Hexagonal AgBGe from first principles

AgBGe was built from AgBC (P63/mmc; itself made from LiBC by substitution) by replacing C by Ge.

Method
We optimised the atoms and lattice with plane-wave PBEsol in Quantum ESPRESSO, keeping the symmetry. For comparison we relaxed it with the machine-learned potential MACE-MPA-0 and BLYP (VASP).

Computing times, on virtual CPUs of a shared server
Method | k-points | One run
PBEsol (Quantum ESPRESSO) | 14×14×4 | 2.1 min on 4 CPUs
BLYP (VASP) | 14×14×4 | not given
SCAN (VASP) | 14×14×4 | not given
MACE-MPA-0 | n/a | under 1 s on 1 CPU
One run is the wall time to compute the 6-atom cell from scratch, at fixed geometry with those k-points, plus any analysis of its bands, orbitals and charges, which differs between methods.

The cell's proportions changed by 39% as it relaxed. A machine-learned potential finds that this structure, once disturbed, distorts and gains at least 207 meV per atom. The density of states is a broadened average over interpolated bands, and can be 20% or more from the value at the Fermi level itself. The k-mesh alone can make changes of about 3% in the density of states, so its trend here is hardly resolved.

Structure
The crystal is hexagonal (P63/mmc). Its primitive cell in POSCAR format:
AgBGe
1.0
3.5194 0 0
-1.7597 3.0479 0
0 0 8.2403
B Ge Ag
2 2 2
Direct
0.3333 0.6667 0.25
0.6667 0.3333 0.75
0.3333 0.6667 0.75
0.6667 0.3333 0.25
0 0 0
0 0 0.5

Properties
Method | Formation energy (eV/atom) | Volume per atom (Å³) | Bulk modulus (GPa) | Density of states at E_F (states/eV per atom)
PBEsol | 0.543 | 14.73 | n/a | 0.15
MACE-MPA-0 | 0.479 | 15.29 | 112 | n/a
BLYP | 0.566 | 17.40 | n/a | 0.23

It has no band gap in PBEsol.

Stability
At 0 K, MACE-MPA-0 finds it unstable, with imaginary vibration at the zone centre (down to 62i cm⁻¹). In PBEsol it is unstable against its elements.